Relaxed structures: Na2AgSbBr6

In Na2AgSbBr6, one Br atom in 24 (site 1 of 2) was replaced by S, Te or I. All runs used one cell of 40 atoms, in which the atoms and the lattice relaxed.

S substituting for Br (site 1 of 2) in Na2AgSbBr6 (R3), 1 in 24, relaxed in r2SCAN:
40
Lattice="-7.3173 -4.2556 6.5908 7.1428 -4.1742 6.447 -0.0164 8.4529 6.5344" pbc="T T T"
Na 3.553 -2.066 3.373
Na -0.128 4.098 3.447
Na -3.616 -2.069 3.461
Br -1.651 1.825 4.317
Br -0.918 -2.221 4.547
Br 2.299 0.299 4.543
Sb 0.153 -0.213 6.308
Na 7.131 -4.173 6.457
Na -3.6 2.071 6.47
Na 3.519 2.201 6.492
Na 0.006 -4.097 6.642
Br 4.475 -4.296 7.745
Br 4.92 -0.045 7.703
S 1.167 -1.752 7.804
Br -2.325 -0.184 7.836
Br 0.897 2.068 7.816
Br 1.377 6.232 7.815
Br -2.69 -4.351 7.865
Br -6.091 -1.914 7.887
Br -2.438 4.422 7.891
Ag 3.348 -1.953 9.11
Ag -3.706 -2.102 9.301
Ag -0.045 4.231 9.311
Na -0.125 -0.031 9.854
Br 2.076 -3.902 10.968
Br 5.86 2.373 11.048
Br -1.078 -6.378 11.072
Br -1.519 -2.29 11.095
Br -4.686 -0.02 11.114
Br 2.499 0.031 11.06
Br -5.053 4.043 11.136
Br 2.175 4.043 11.062
Br -1.351 2.324 11.178
Sb -0.148 -4.195 12.613
Sb 3.519 2.136 12.608
Sb -3.689 2.112 12.67
Br 0.898 -2.24 14.336
Br -2.523 0.222 14.418
Br 1.296 2.023 14.355
Ag -0.1 -0.018 15.773

S substituting for Br (site 1 of 2) in Na2AgSbBr6 (R3), 1 in 24, relaxed in PBEsol:
40
Lattice="-7.2896 -4.2389 6.4754 7.0993 -4.1439 6.3248 -0.0123 8.4267 6.429" pbc="T T T"
Na -0.012 -0.001 0.068
Na -3.614 -2.044 3.447
Na 3.533 -2.041 3.364
Na -0.131 4.066 3.45
Br -1.653 1.746 4.239
Br -0.87 -2.206 4.423
Br 2.262 0.365 4.427
Sb 0.126 -0.184 6.16
Na -3.594 2.076 6.405
Na 3.489 2.199 6.443
Na 0.009 -4.052 6.585
Br 4.389 -4.236 7.604
Br 4.89 -0.108 7.557
Br -2.727 -4.311 7.733
S 1.178 -1.708 7.681
Br -2.325 -0.231 7.679
Br 0.815 2.103 7.657
Br 1.383 6.157 7.68
Br -6.029 -1.882 7.76
Br -2.396 4.438 7.775
Ag 3.324 -1.957 8.936
Ag -3.692 -2.09 9.134
Ag -0.053 4.215 9.156
Na -0.119 -0.026 9.706
Br 2.036 -3.801 10.728
Br -1.02 -6.352 10.834
Br 2.563 0.048 10.807
Br 5.826 2.425 10.832
Br 2.127 4.012 10.835
Br -1.563 -2.298 10.88
Br -4.611 -0.023 10.886
Br -5.06 4.005 10.923
Br -1.338 2.375 10.963
Sb -0.161 -4.167 12.379
Sb -3.669 2.109 12.443
Sb 3.496 2.145 12.374
Br 0.833 -2.201 14.102
Br 1.281 1.98 14.102
Br -2.48 0.253 14.185
Ag -0.11 -0.002 15.505

Te substituting for Br (site 1 of 2) in Na2AgSbBr6 (R3), 1 in 24, spin-polarized, relaxed in r2SCAN:
40
Lattice="-7.277 -4.225 6.5722 7.2336 -4.2103 6.5324 -0.0085 8.5466 6.6254" pbc="T T T"
Na -3.616 -2.101 3.419
Na 3.652 -2.143 3.364
Na -0.078 4.299 3.457
Br -1.545 2.076 4.506
Br -0.926 -2.158 4.573
Br 2.458 0.19 4.666
Sb 0.096 -0.086 6.21
Na 7.182 -4.162 6.531
Na -3.552 2.143 6.604
Br -2.662 -4.361 7.832
Br 4.589 -4.294 7.893
Br -2.17 -0.184 7.918
Br 4.985 0.08 7.864
Br 1.026 2.042 7.904
Br -2.456 4.544 7.949
Br 1.36 6.36 7.931
Te 1.24 -2.042 7.984
Br -6.105 -1.865 7.954
Ag 3.703 -1.963 9.212
Ag -3.661 -2.133 9.343
Ag 0.009 4.294 9.269
Na -0.057 0.216 10.075
Br -0.963 -6.331 11.146
Br -1.337 -2.241 11.103
Br -1.445 2.479 11.086
Br 2.206 4.106 11.149
Br -4.644 0.017 11.171
Br 5.928 2.477 11.189
Br -5.069 4.145 11.225
Br 2.339 -4.012 11.266
Br 2.58 0.097 11.28
Sb 0.007 -4.183 12.712
Sb -3.728 2.199 12.735
Sb 3.568 2.197 12.738
Na -0.116 4.158 13.006
Na -3.658 -1.984 13.092
Br 1.03 -2.193 14.457
Br -2.461 0.318 14.464
Br 1.344 2.085 14.492
Ag -0.042 0.039 15.871

Te substituting for Br (site 1 of 2) in Na2AgSbBr6 (R3), 1 in 24, spin-polarized, relaxed in PBEsol (doubtful):
40
Lattice="-7.2766 -4.2081 6.4565 7.1971 -4.188 6.3808 -0.022 8.4914 6.4803" pbc="T T T"
Na -3.597 -2.072 3.423
Na 3.598 -2.074 3.383
Na -0.075 4.218 3.414
Br -1.54 1.897 4.331
Br -0.858 -2.165 4.442
Br 2.344 0.334 4.493
Sb 0.104 -0.1 6.126
Na 7.177 -4.145 6.424
Na -3.571 2.147 6.482
Na 3.56 2.211 6.491
Br 4.967 -0.122 7.602
Br -2.705 -4.31 7.71
Br 4.52 -4.278 7.674
Br -2.271 -0.188 7.717
Br 0.902 2.083 7.735
Br -6.025 -1.82 7.765
Br -2.382 4.533 7.781
Br 1.358 6.267 7.769
Te 1.18 -1.973 7.912
Ag -3.652 -2.085 9.141
Ag 3.611 -1.97 9.102
Ag -0.013 4.279 9.145
Na -0.126 0.128 9.899
Br -0.935 -6.32 10.863
Br 2.245 -3.841 10.869
Br -1.496 -2.288 10.919
Br -4.617 0.004 10.946
Br 2.653 0.077 10.91
Br -1.446 2.476 10.869
Br 5.898 2.479 10.895
Br 2.163 4.017 10.865
Br -5.102 4.082 10.958
Sb -0.05 -4.162 12.413
Sb 3.577 2.183 12.447
Sb -3.728 2.178 12.485
Na -0.105 4.145 12.832
Br 0.927 -2.168 14.149
Br -2.454 0.337 14.215
Br 1.361 1.998 14.181
Ag -0.062 0.038 15.529

I substituting for Br (site 1 of 2) in Na2AgSbBr6 (R3), 1 in 24, relaxed in r2SCAN:
40
Lattice="-7.3001 -4.2095 6.5484 7.3162 -4.2189 6.5606 0 8.4728 6.5836" pbc="T T T"
Na -3.645 -2.111 3.402
Na 3.651 -2.11 3.418
Na 0.006 4.279 3.407
Br -0.954 -2.15 4.575
Br 2.356 0.27 4.577
Br -1.38 2.01 4.617
Sb 0.011 0.006 6.131
Na -3.64 2.133 6.571
Br 4.75 -4.379 7.903
Br -2.643 -4.338 7.851
I 1.3 -2.001 7.932
Br -6.108 -1.85 7.887
Br -2.223 -0.085 7.887
Br 5.101 -0.042 7.888
Br 1.031 1.997 7.88
Br -2.452 4.472 7.886
Br 1.397 6.273 7.899
Ag -3.638 -2.09 9.27
Ag 3.829 -2.121 9.333
Ag 0.002 4.245 9.265
Na -0.02 0.077 10.04
Br -0.953 -6.346 11.141
Br -1.374 2.398 11.083
Br 2.255 4.023 11.124
Br 2.419 -3.992 11.214
Br -1.388 -2.268 11.153
Br -4.63 -0.019 11.159
Br 2.697 0 11.197
Br 6.012 2.396 11.158
Br -5.062 4.063 11.154
Sb 0.027 -4.188 12.695
Sb -3.695 2.145 12.702
Sb 3.665 2.133 12.707
Na -0.068 4.118 13.013
Na 0.011 -8.401 13.082
Na -3.644 -2.072 13.099
Br 1.043 -2.188 14.431
Br -2.455 0.272 14.441
Br 1.427 2.036 14.456
Ag -0.011 0.043 15.843

I substituting for Br (site 1 of 2) in Na2AgSbBr6 (R3), 1 in 24, relaxed in PBEsol:
40
Lattice="-7.2747 -4.1956 6.4354 7.2928 -4.202 6.4516 0.0036 8.4251 6.4613" pbc="T T T"
Na -0.001 0.026 0.026
Na -3.627 -2.111 3.391
Na 3.641 -2.102 3.406
Na 0.011 4.259 3.387
Br -0.895 -2.161 4.461
Br 2.336 0.315 4.469
Br -1.408 1.958 4.507
Sb 0.008 0.004 6.01
Na -3.628 2.12 6.51
Na 3.647 2.117 6.489
Br -2.684 -4.298 7.722
Br -2.391 4.476 7.745
Br 4.69 -4.339 7.776
I 1.324 -1.974 7.801
Br -6.039 -1.818 7.754
Br -2.21 -0.142 7.754
Br 5.093 -0.101 7.756
Br 0.987 1.999 7.754
Br 1.402 6.183 7.764
Ag -3.627 -2.086 9.11
Ag 0.009 4.216 9.102
Ag 3.801 -2.108 9.17
Na -0.019 0.063 9.917
Br -1.388 2.429 10.845
Br -0.891 -6.343 10.914
Br -1.418 -2.316 10.918
Br -4.555 -0.051 10.927
Br 5.979 2.434 10.927
Br -5.08 3.989 10.919
Br 2.214 3.961 10.902
Br 2.404 -3.929 10.991
Br 2.743 -0.027 10.964
Sb 0.032 -4.178 12.46
Sb -3.676 2.122 12.463
Sb 3.659 2.119 12.473
Na -0.072 4.078 12.832
Br 0.99 -2.158 14.179
Br -2.394 0.29 14.188
Br 1.437 1.968 14.213
Ag -0.006 0.039 15.57
